Relaxed structures: Pb4SSe2Te

In Pb4SSe2Te, one S atom in 4 was replaced by P or As. All runs used one cell of 32 atoms, in which the atoms and the lattice relaxed.

Pb4SSe2Te (P4/mmm), relaxed in r2SCAN+SOC (our DFT code):
{"group": "P4/mmm", "cell": {"a": 4.401, "c": 12.364}, "sites": [["Pb", "1c", 0.5, 0.5, 0], ["Pb", "1d", 0.5, 0.5, 0.5], ["Pb", "2g", 0, 0, 0.2645], ["S", "1b", 0, 0, 0.5], ["Se", "2h", 0.5, 0.5, 0.2533], ["Te", "1a", 0, 0, 0]]}

Pb4SSe2Te (P4/mmm), relaxed in LDA (CP2K):
{"group": "P4/mmm", "cell": {"a": 4.289, "c": 12.024}, "sites": [["Pb", "1c", 0.5, 0.5, 0], ["Pb", "1d", 0.5, 0.5, 0.5], ["Pb", "2g", 0, 0, 0.2634], ["S", "1b", 0, 0, 0.5], ["Se", "2h", 0.5, 0.5, 0.2524], ["Te", "1a", 0, 0, 0]]}

P substituting for S in Pb4SSe2Te (P4/mmm), 1 in 4, relaxed in r2SCAN (our DFT code):
{"group": "I4/mmm", "cell": {"a": 8.802, "c": 24.752}, "sites": [["P", "2a", 0, 0, 0], ["Pb", "4e", 0, 0, 0.1151], ["Pb", "4e", 0, 0, 0.3855], ["Pb", "8f", 0.25, 0.25, 0.25], ["Pb", "8g", 0, 0.5, 0.1172], ["Pb", "8h", 0.2417, 0.2417, 0], ["S", "2b", 0, 0, 0.5], ["S", "4c", 0, 0.5, 0], ["Se", "16m", 0.25, 0.25, 0.124], ["Te", "4d", 0, 0.5, 0.25], ["Te", "4e", 0, 0, 0.2515]]}

P substituting for S in Pb4SSe2Te (P4/mmm), 1 in 4, relaxed in PBEsol (our DFT code):
{"group": "I4/mmm", "cell": {"a": 8.694, "c": 24.375}, "sites": [["P", "2a", 0, 0, 0], ["Pb", "4e", 0, 0, 0.1159], ["Pb", "4e", 0, 0, 0.3842], ["Pb", "8f", 0.25, 0.25, 0.25], ["Pb", "8g", 0, 0.5, 0.1179], ["Pb", "8h", 0.2426, 0.2426, 0], ["S", "2b", 0, 0, 0.5], ["S", "4c", 0, 0.5, 0], ["Se", "16m", 0.25, 0.25, 0.3758], ["Te", "4d", 0, 0.5, 0.25], ["Te", "4e", 0, 0, 0.2512]]}

P substituting for S in Pb4SSe2Te (P4/mmm), 1 in 4, relaxed in SG4 (VASP):
{"group": "I4/mmm", "cell": {"a": 8.669, "c": 24.31}, "sites": [["P", "2a", 0, 0, 0], ["Pb", "4e", 0, 0, 0.116], ["Pb", "4e", 0, 0, 0.3841], ["Pb", "8f", 0.25, 0.25, 0.25], ["Pb", "8g", 0, 0.5, 0.1179], ["Pb", "8h", 0.2426, 0.2426, 0], ["S", "2b", 0, 0, 0.5], ["S", "4c", 0, 0.5, 0], ["Se", "16m", 0.25, 0.25, 0.3756], ["Te", "4d", 0, 0.5, 0.25], ["Te", "4e", 0, 0, 0.2512]]}

P substituting for S in Pb4SSe2Te (P4/mmm), 1 in 4, relaxed in HSE06 (our DFT code):
{"group": "I4/mmm", "cell": {"a": 8.777, "c": 24.768}, "sites": [["P", "2a", 0, 0, 0], ["Pb", "4e", 0, 0, 0.115], ["Pb", "4e", 0, 0, 0.3859], ["Pb", "8f", 0.25, 0.25, 0.25], ["Pb", "8g", 0, 0.5, 0.1173], ["Pb", "8h", 0.2419, 0.2419, 0], ["S", "2b", 0, 0, 0.5], ["S", "4c", 0, 0.5, 0], ["Se", "16m", 0.2498, 0.2498, 0.1243], ["Te", "4d", 0, 0.5, 0.25], ["Te", "4e", 0, 0, 0.2516]]}

P substituting for S in Pb4SSe2Te (P4/mmm), 1 in 4, relaxed in LDA (CP2K):
{"group": "I4/mmm", "cell": {"a": 8.561, "c": 23.987}, "sites": [["P", "2a", 0, 0, 0], ["Pb", "4e", 0, 0, 0.1158], ["Pb", "4e", 0, 0, 0.3839], ["Pb", "8f", 0.25, 0.25, 0.25], ["Pb", "8g", 0, 0.5, 0.118], ["Pb", "8h", 0.2429, 0.2429, 0], ["S", "2b", 0, 0, 0.5], ["S", "4c", 0, 0.5, 0], ["Se", "16m", 0.25, 0.25, 0.1241], ["Te", "4d", 0, 0.5, 0.25], ["Te", "4e", 0, 0, 0.2512]]}

As substituting for S in Pb4SSe2Te (P4/mmm), 1 in 4, relaxed in r2SCAN (our DFT code):
{"group": "I4/mmm", "cell": {"a": 8.814, "c": 24.778}, "sites": [["As", "2a", 0, 0, 0], ["Pb", "4e", 0, 0, 0.1174], ["Pb", "4e", 0, 0, 0.3848], ["Pb", "8f", 0.25, 0.25, 0.25], ["Pb", "8g", 0, 0.5, 0.1172], ["Pb", "8h", 0.2447, 0.2447, 0], ["S", "2b", 0, 0, 0.5], ["S", "4c", 0, 0.5, 0], ["Se", "16m", 0.2498, 0.2498, 0.3759], ["Te", "4d", 0, 0.5, 0.25], ["Te", "4e", 0, 0, 0.2521]]}

As substituting for S in Pb4SSe2Te (P4/mmm), 1 in 4, relaxed in PBEsol (our DFT code):
{"group": "I4/mmm", "cell": {"a": 8.706, "c": 24.419}, "sites": [["As", "2a", 0, 0, 0], ["Pb", "4e", 0, 0, 0.1182], ["Pb", "4e", 0, 0, 0.3837], ["Pb", "8f", 0.25, 0.25, 0.25], ["Pb", "8g", 0, 0.5, 0.1178], ["Pb", "8h", 0.2458, 0.2458, 0], ["S", "2b", 0, 0, 0.5], ["S", "4c", 0, 0.5, 0], ["Se", "16m", 0.2498, 0.2498, 0.3757], ["Te", "4d", 0, 0.5, 0.25], ["Te", "4e", 0, 0, 0.2519]]}

As substituting for S in Pb4SSe2Te (P4/mmm), 1 in 4, relaxed in SG4 (VASP):
{"group": "I4/mmm", "cell": {"a": 8.68, "c": 24.356}, "sites": [["As", "2a", 0, 0, 0], ["Pb", "4e", 0, 0, 0.1184], ["Pb", "4e", 0, 0, 0.3836], ["Pb", "8f", 0.25, 0.25, 0.25], ["Pb", "8g", 0, 0.5, 0.1178], ["Pb", "8h", 0.246, 0.246, 0], ["S", "2b", 0, 0, 0.5], ["S", "4c", 0, 0.5, 0], ["Se", "16m", 0.2498, 0.2498, 0.3755], ["Te", "4d", 0, 0.5, 0.25], ["Te", "4e", 0, 0, 0.252]]}

As substituting for S in Pb4SSe2Te (P4/mmm), 1 in 4, relaxed in r2SCAN+SOC (our DFT code):
{"group": "I4/mmm", "cell": {"a": 8.801, "c": 24.708}, "sites": [["As", "2a", 0, 0, 0], ["Pb", "4e", 0, 0, 0.1175], ["Pb", "4e", 0, 0, 0.385], ["Pb", "8f", 0.25, 0.25, 0.25], ["Pb", "8g", 0, 0.5, 0.1172], ["Pb", "8h", 0.2446, 0.2446, 0], ["S", "2b", 0, 0, 0.5], ["S", "4c", 0, 0.5, 0], ["Se", "16m", 0.2498, 0.2498, 0.3762], ["Te", "4d", 0, 0.5, 0.25], ["Te", "4e", 0, 0, 0.2521]]}

As substituting for S in Pb4SSe2Te (P4/mmm), 1 in 4, relaxed in HSE06 (our DFT code):
{"group": "I4/mmm", "cell": {"a": 8.79, "c": 24.802}, "sites": [["As", "2a", 0, 0, 0], ["Pb", "4e", 0, 0, 0.1173], ["Pb", "4e", 0, 0, 0.3853], ["Pb", "8f", 0.25, 0.25, 0.25], ["Pb", "8g", 0, 0.5, 0.1172], ["Pb", "8h", 0.245, 0.245, 0], ["S", "2b", 0, 0, 0.5], ["S", "4c", 0, 0.5, 0], ["Se", "16m", 0.25, 0.25, 0.3755], ["Te", "4d", 0, 0.5, 0.25], ["Te", "4e", 0, 0, 0.2521]]}

As substituting for S in Pb4SSe2Te (P4/mmm), 1 in 4, relaxed in LDA (CP2K):
{"group": "I4/mmm", "cell": {"a": 8.572, "c": 24.027}, "sites": [["As", "2a", 0, 0, 0], ["Pb", "4e", 0, 0, 0.1179], ["Pb", "4e", 0, 0, 0.3835], ["Pb", "8f", 0.25, 0.25, 0.25], ["Pb", "8g", 0, 0.5, 0.118], ["Pb", "8h", 0.2456, 0.2456, 0], ["S", "2b", 0, 0, 0.5], ["S", "4c", 0, 0.5, 0], ["Se", "16m", 0.2498, 0.2498, 0.3757], ["Te", "4d", 0, 0.5, 0.25], ["Te", "4e", 0, 0, 0.2518]]}
